Computed properties of YTi2Ge2 (I4/mmm)

YTi2Ge2 was modelled from YV2Ge2 (I4/mmm) by replacing V by Ti.

The geometry is from r2SCAN (our DFT code, 500 eV cutoff) under symmetry constraints. Values from the hybrid HSE06 (our DFT code) follow a separate relaxation.

Computing times, on virtual CPUs of a shared AMD EPYC server
Method | k-points | One run
r2SCAN (our DFT code) | 9×9×9 | 39 s on 1 CPU
rSCAN (VASP) | 9×9×9 | not given
mBEEF (VASP) | 9×9×9 | not given
HSE06 (our DFT code) | 7×7×7 | 29 s on 4 CPUs
PBEsol+DMFT (w2dynamics) | 10×10×10 | not given
One run is the wall time to compute the 5-atom cell from scratch, at fixed geometry with those k-points, plus any analysis of its bands, orbitals and charges, which differs between methods. DMFT's k-points and times are for primitive cells, which can have fewer atoms, and one run covers its bands and all the iterations of its loop.

The plasma energy is the unscreened one, from the bands' slopes on the Fermi surface, which was sampled on a fine grid of its own, and not on the k-mesh. It is not the plasmon's energy, which is shifted by transitions between bands. Among metals that have been measured, Drude fits to optical data mostly come within 10% of such values for simple and noble metals. They are up to about 40% lower for transition metals and their compounds, and lower still for strongly correlated ones. The mean over directions is a root mean square. The resistivity is only the part that phonons cause in a perfect, ordered crystal, by the Boltzmann equation with harmonic phonons and no thermal expansion. In tests, half of 74 compounds measured 1.1 to 2 times r2SCAN's value, or 1.2 to 2.1 times PBEsol's, in part from their defects. A quarter measured more, carbides often several times as much, and a few about a third less than was computed. The mean over directions is the inverse of the mean conductivity, and is near a polycrystal's value. HSE06 tends to make a metal's bands too wide and its moments too large, so a GGA is often nearer to measurement.

The crystal is tetragonal, I4/mmm (No. 139), with a = 4.053 Å, c = 11.685 Å. Its sites are Ti 4d (0, 1/2, 1/4); Ge 4e (0, 0, 0.3914); Y 2a (0, 0, 0).

At 0 K, r2SCAN finds no imaginary vibration in a supercell of 320 atoms.

Formation energy (eV/atom): r2SCAN gives −0.761, HSE06 gives −0.752
Volume per atom (Å³): r2SCAN gives 19.19, HSE06 gives 19.12
Resistivity from phonons at 300 K (mean over directions), in μΩ cm: r2SCAN gives 28.4
Drude plasma energy (mean over directions), in eV: r2SCAN gives 3.72

It has no band gap in r2SCAN, and the states at the Fermi level are mainly Ti d. It has none in HSE06 either. Dynamical mean-field theory (PBEsol+DMFT in w2dynamics; U = 3.7 eV and J = 0.57 eV on Ti d) describes the paramagnet at 600 K. Such results depend on U and J. The paramagnet is a Fermi liquid. It has a mass enhancement of 1.3 and no large unscreened d moment.